Relaxed structures: AgHgSBr

In AgHgSBr, one S atom in 8 was replaced by P, As or Te. All runs used one cell of 32 atoms, in which the atoms and the lattice relaxed.

AgHgSBr (Pmma), relaxed in HISS+SOC:
{"group": "Pmma", "cell": {"a": 10.054, "b": 4.628, "c": 9.539}, "sites": [["Ag", "4i", 0.0785, 0, 0.2954], ["Br", "2e", 0.25, 0, 0.0411], ["Br", "2e", 0.25, 0, 0.5133], ["Hg", "2b", 0, 0.5, 0], ["Hg", "2f", 0.25, 0.5, 0.7343], ["S", "4j", 0.0171, 0.5, 0.7552]]}

P substituting for S in AgHgSBr (Pmma), 1 in 8, relaxed in r2SCAN:
32
Lattice="0 -8.9348 0 10.1002 0 -0.0025 -0.0025 4.4674 9.7607" pbc="T T T"
Hg 4.998 -6.701 0.031
Hg 0.022 -2.234 0.039
Br 2.566 -4.526 0.401
Br 2.566 0.059 0.401
S 9.943 -6.701 2.338
S 5.198 -6.701 2.408
S 5.225 -2.234 2.358
S 9.971 -2.234 2.439
Hg 7.571 -6.701 2.545
Hg 7.6 -2.234 2.544
Ag 0.938 -4.483 2.824
Ag 0.938 0.016 2.824
Ag 4.189 -4.454 2.911
Ag 4.189 -0.014 2.911
Br 7.53 -4.442 4.775
Br 7.53 -0.025 4.775
Br 2.518 -4.433 4.992
Br 2.518 -0.035 4.992
Ag 9.256 -4.57 6.796
Ag 9.256 0.102 6.796
Ag 5.903 -4.453 6.911
Ag 5.903 -0.014 6.911
Hg 2.49 -2.234 7.162
S 0.104 -2.234 7.343
Hg 2.509 2.234 7.266
S 4.856 -2.234 7.411
P 0.141 2.234 7.431
S 4.916 2.234 7.383
Br 7.558 -4.399 9.371
Br 7.558 -0.068 9.371
Hg 10.027 -2.234 9.721
Hg 5.073 2.234 9.748

P substituting for S in AgHgSBr (Pmma), 1 in 8, relaxed in PBEsol:
32
Lattice="0 -8.7594 0 9.7852 0 -0.0046 -0.0045 4.3797 9.8024" pbc="T T T"
Hg 4.83 -6.57 0.017
Hg 0.017 -2.19 0.038
Br 2.492 -4.431 0.371
Br 2.492 0.051 0.371
S 9.704 -6.57 2.334
S 4.978 -6.57 2.397
S 5.006 -2.19 2.362
S 9.732 -2.19 2.433
Hg 7.343 -6.57 2.592
Hg 7.371 -2.19 2.605
Ag 1.007 -4.396 2.805
Ag 1.007 0.017 2.805
Ag 3.996 -4.367 2.91
Ag 3.996 -0.012 2.91
Br 7.28 -4.366 4.755
Br 7.28 -0.014 4.755
Br 2.438 -4.364 5.034
Br 2.438 -0.016 5.034
Ag 8.84 -4.457 6.874
Ag 8.84 0.078 6.874
Ag 5.819 -4.371 6.973
Ag 5.819 -0.009 6.973
Hg 2.416 -2.19 7.102
Hg 2.415 2.19 7.261
S 0.043 -2.19 7.383
S 4.768 -2.19 7.436
S 4.813 2.19 7.428
P 0.055 2.19 7.474
Br 7.309 -4.308 9.452
Br 7.309 -0.072 9.452
Hg 9.733 -2.19 9.76
Hg 4.906 2.19 9.794

As substituting for S in AgHgSBr (Pmma), 1 in 8, relaxed in r2SCAN:
32
Lattice="0 -9.1162 0 9.8385 0 -0.0347 -0.0324 4.5581 9.8198" pbc="T T T"
Hg 0.069 -2.279 0.044
Hg 0.126 -6.837 0.098
Br 2.504 -4.62 0.318
Br 2.504 0.062 0.318
S 5.08 -2.279 2.292
S 5.064 -6.837 2.358
S 9.818 -6.837 2.444
S 9.826 -2.279 2.438
Hg 7.451 -2.279 2.539
Hg 7.434 -6.837 2.579
Ag 4.071 -4.547 2.752
Ag 4.071 -0.011 2.752
Ag 0.908 -4.553 2.951
Ag 0.908 -0.005 2.951
Br 7.395 -4.534 4.744
Br 7.395 -0.024 4.744
Br 2.62 -4.493 5.034
Br 2.62 -0.065 5.034
Ag 5.468 -4.557 6.614
Ag 5.468 -0.001 6.614
Ag 8.649 -4.494 7.119
Ag 8.649 -0.064 7.119
Hg 2.428 -2.279 7.211
Hg 2.377 2.279 7.211
S 4.806 -2.279 7.398
S 4.808 2.279 7.364
As 9.744 2.279 7.353
S 0.063 -2.279 7.525
Br 7.319 -4.484 9.563
Br 7.319 -0.074 9.563
Hg 4.975 2.279 9.73
Hg 4.961 -2.279 9.785

As substituting for S in AgHgSBr (Pmma), 1 in 8, relaxed in PBEsol:
32
Lattice="0 -8.9014 0 9.6341 0 -0.0492 -0.0462 4.4507 9.8112" pbc="T T T"
Hg 0.162 -6.676 0.1
Hg 0.081 -2.225 0.077
Br 2.442 -4.508 0.315
Br 2.442 0.057 0.315
S 4.925 -6.676 2.322
S 4.949 -2.225 2.27
S 0.028 -6.676 2.479
S 0.044 -2.225 2.497
Hg 7.284 -6.676 2.588
Hg 7.307 -2.225 2.582
Ag 3.936 -4.439 2.713
Ag 3.936 -0.012 2.713
Ag 0.964 -4.452 2.951
Ag 0.964 0.002 2.951
Br 7.255 -4.436 4.72
Br 7.255 -0.015 4.72
Br 2.612 -4.407 5.036
Br 2.612 -0.043 5.036
Ag 5.366 -4.452 6.564
Ag 5.366 0.001 6.564
Ag 8.346 -4.369 7.139
Hg 2.339 -2.225 7.13
Ag 8.346 -0.082 7.139
Hg 2.287 2.225 7.187
S 4.712 2.225 7.341
S 4.712 -2.225 7.356
As 9.455 2.225 7.372
S -0.009 -2.225 7.525
Br 7.137 -4.376 9.573
Br 7.137 -0.074 9.573
Hg 4.854 -2.225 9.74
Hg 4.892 2.225 9.701

Te substituting for S in AgHgSBr (Pmma), 1 in 8, relaxed in r2SCAN:
32
Lattice="0 -9.4347 0 9.6371 0 -0.0444 -0.0419 4.7174 9.7337" pbc="T T T"
Hg 4.91 -7.076 -0.009
Hg 0.088 -7.076 0.14
Hg 0.129 -2.359 0.077
Br 2.411 -4.717 0.248
Br 2.411 0 0.248
S 4.911 -2.359 2.255
S 4.887 -7.076 2.382
S 0.018 -7.076 2.528
S 0.039 -2.359 2.483
Hg 7.285 -2.359 2.541
Hg 7.263 -7.076 2.63
Ag 4.01 -4.7 2.653
Ag 4.01 -0.017 2.653
Ag 0.839 -4.716 2.91
Ag 0.839 -0.002 2.91
Br 7.214 -4.635 4.626
Br 7.214 -0.082 4.626
Br 2.601 -4.633 4.999
Br 2.601 -0.084 4.999
Ag 5.359 -4.674 6.592
Ag 5.359 -0.043 6.592
Hg 2.495 2.359 6.962
Ag 8.381 -4.536 7.093
Ag 8.381 -0.182 7.093
Te 9.496 2.359 7.128
Hg 2.346 -2.359 7.182
S 4.893 2.359 7.232
S 4.732 -2.359 7.34
S -0.013 -2.359 7.489
Br 7.14 -4.633 9.587
Br 7.14 -0.084 9.587
Hg 4.9 2.359 9.61

Te substituting for S in AgHgSBr (Pmma), 1 in 8, relaxed in PBEsol:
32
Lattice="0 -9.1735 0 9.4837 0 -0.0506 -0.0476 4.5867 9.7336" pbc="T T T"
Hg 0.181 -2.293 0.108
Hg 0.109 -6.88 0.165
Br 2.347 -4.593 0.252
Br 2.347 0.006 0.252
S 4.809 -2.293 2.228
S 4.781 -6.88 2.347
S 0.046 -6.88 2.547
S 0.073 -2.293 2.508
Ag 3.857 -4.571 2.6
Hg 7.17 -2.293 2.566
Ag 3.857 -0.016 2.6
Hg 7.142 -6.88 2.659
Ag 0.878 -4.588 2.954
Ag 0.878 0.001 2.954
Br 7.136 -4.512 4.625
Br 7.136 -0.075 4.625
Br 2.615 -4.508 5.002
Br 2.615 -0.079 5.002
Ag 5.272 -4.542 6.515
Ag 5.272 -0.044 6.515
Hg 2.442 2.293 6.935
Ag 8.162 -4.404 7.118
Ag 8.162 -0.183 7.118
Hg 2.282 -2.293 7.164
S 4.833 2.293 7.215
Te 9.305 2.293 7.169
S 4.663 -2.293 7.313
S 9.421 -2.293 7.468
Br 7.008 -4.507 9.587
Br 7.008 -0.08 9.587
Hg 4.856 2.293 9.587
Hg 4.831 -2.293 9.693

Te substituting for S in AgHgSBr (Pmma), 1 in 8, relaxed in HISS+SOC:
32
Lattice="0 -9.35 0 10.1305 0 -0.0377 -0.038 4.675 9.5851" pbc="T T T"
Hg 0.115 -7.012 0.13
Hg 0.178 -2.337 0.14
Br 2.465 -4.68 0.444
Br 2.465 0.005 0.444
S 5.299 -2.337 2.208
S 5.273 -7.012 2.3
S 9.964 -7.012 2.423
S 9.989 -2.337 2.447
Hg 7.613 -7.012 2.52
Hg 7.636 -2.337 2.497
Ag 4.307 -4.657 2.681
Ag 4.307 -0.018 2.681
Ag 0.763 -4.681 2.96
Ag 0.763 0.006 2.96
Br 7.541 -4.607 4.607
Br 7.541 -0.068 4.607
Br 2.679 -4.617 4.868
Br 2.679 -0.058 4.868
Ag 5.688 -4.631 6.553
Ag 5.688 -0.044 6.553
Ag 9.031 -4.495 6.866
Ag 9.031 -0.18 6.866
Hg 2.637 2.337 6.857
Hg 2.482 -2.337 7.073
Te 0.036 2.337 7.114
S 4.992 2.337 7.127
S 4.827 -2.337 7.213
S 0.156 -2.337 7.37
Br 7.455 -4.577 9.21
Br 7.455 -0.098 9.21
Hg 5.124 -2.337 9.541
Hg 5.169 2.337 9.458
